V3HfCN3 (P4mm)

V3HfCN3 was derived from Ti3HfCN3 (P4mm; itself made from TiN by substitution) by replacing Ti by V.

The geometry is from PBEsol (our DFT code, 420 eV cutoff) under symmetry constraints. Values from the machine-learned potential SevenNet-0 follow a separate relaxation.

Computing times, on virtual CPUs of a shared Intel Xeon (Granite Rapids) server
Method | k-points | One run
PBEsol (our DFT code) | 12×12×4 | 68 s on 1 CPU
r2SCAN (VASP) | 12×12×4 | not given
SevenNet-0 | n/a | under 1 s on 1 CPU
One run is the wall time to compute the 8-atom cell from scratch, at fixed geometry with those k-points, plus any analysis of its bands, orbitals and charges, which differs between methods.

A machine-learned potential finds that this structure, once disturbed, distorts and gains at least 9 meV per atom. The density of states is a broadened average over interpolated bands, and can be 20% or more from the value at the Fermi level itself. The formation energy's elemental references include diamond-cubic C.

The crystal is tetragonal (P4mm). Its primitive cell in extended XYZ format, in Å:
8
Lattice="2.9842 0 0 0 2.9842 0 0 0 8.5025" pbc="T T T"
C 0 0 6.273
N 1.492 1.492 4.252
N 0 0 2.198
N 1.492 1.492 0.039
V 1.492 1.492 6.205
V 0 0 4.245
V 1.492 1.492 2.298
Hf 0 0 8.499

Formation energy (eV/atom): PBEsol gives −1.103, SevenNet-0 gives −1.042
Volume per atom (Å³): PBEsol gives 9.46, SevenNet-0 gives 9.81
Bulk modulus (GPa): PBEsol gives 286, SevenNet-0 gives 247
Density of states at E_F (states/eV per atom): PBEsol gives 0.76
Shear modulus (GPa): PBEsol gives 165, SevenNet-0 gives 35
Debye temperature from elasticity (K): PBEsol gives 692, SevenNet-0 gives 327
Highest phonon at Γ (cm⁻¹): PBEsol gives 683, SevenNet-0 gives 557

It has no band gap in PBEsol, and the states at the Fermi level are mainly V d.

At 0 K, PBEsol finds no imaginary vibration at the zone centre, though SevenNet-0 finds it unstable, with imaginary vibration in a supercell of 32 atoms (down to 83i cm⁻¹).